Monoclinic ZnHfS2O from first principles

ZnHfS2O was derived from ZnTiO3 (R3c) by replacing Ti by Hf, then replacing 66.7% of the O by S in an ordered pattern.

Method
Structure relaxed by r2SCAN in our DFT code. Relaxed separately: the hybrid HSE06 (our DFT code) and PBEsol (our DFT code).

Computing times, on virtual CPUs of a shared AMD EPYC server
Method | k-points | One run
r2SCAN (our DFT code) | 6×6×6 | 2.1 min on 1 CPU
PBEsol (our DFT code) | 6×6×6 | 96 s on 1 CPU
r2SCAN+D3(BJ)-ATM (our DFT code) | 6×6×6 | 80 s on 1 CPU
RS-DDH (our DFT code) | 4×4×4 | 2.4 min on 2 CPUs
HSE06 (our DFT code) | 3×3×3 | 92 s on 1 CPU
HSE06 (VASP) | 4×4×4 | not given
One run is the wall time to compute the 10-atom cell from scratch, at fixed geometry with those k-points, plus any analysis of its bands, orbitals and charges, which differs between methods. One run of RS-DDH (our DFT code) leaves out the run for its permittivity. Semilocal runs correct the energies, forces and stresses of HSE06 (our DFT code) for a coarse k-mesh, and a single run's time leaves them out.

The cell's proportions changed by 29% as it relaxed. The formation energy's elemental references include the S8 molecule. A static permittivity above about 25 can be sensitive to the pseudopotential for Hf. Programs then differ by 10 to 40%, and two that agree can share an error. The HSE06 k-mesh is coarse, which can put its gap about 0.05 eV off.

Structure
The crystal is monoclinic (Cc). Its primitive cell in extended XYZ format, in Å:
10
Lattice="-2.2198 -5.3879 -2.4331 3.217 -5.3879 0.7058 -2.0164 -6.0344 3.4924" pbc="T T T"
S -0.335 -6.577 2.404
S -2.282 -6.293 -0.323
S -2.306 -9.31 1.991
S -0.407 -8.948 -1.118
O 1.087 -6.025 -0.429
O 1.539 -9.042 2.16
Hf -0.734 -13.236 1.429
Hf -0.361 -4.831 0.468
Zn 2.797 -5.665 0.612
Zn -0.219 -8.682 1.199

Stability
At 0 K, r2SCAN finds no imaginary vibration at the zone centre.

Properties
Property | r2SCAN | HSE06 | PBEsol
Band gap (eV) | 1.65 | 2.26 | 1.23
Formation energy (eV/atom) | −1.835 | −1.748 | −1.635
Volume per atom (Å³) | 17.42 | 17.51 | 17.10
Mean static permittivity | 30.5 | n/a | 33.7
Bulk modulus (GPa) | n/a | 115 | 115

In r2SCAN the gap is indirect; the valence edge is mainly S p; the conduction edge is mainly Hf d.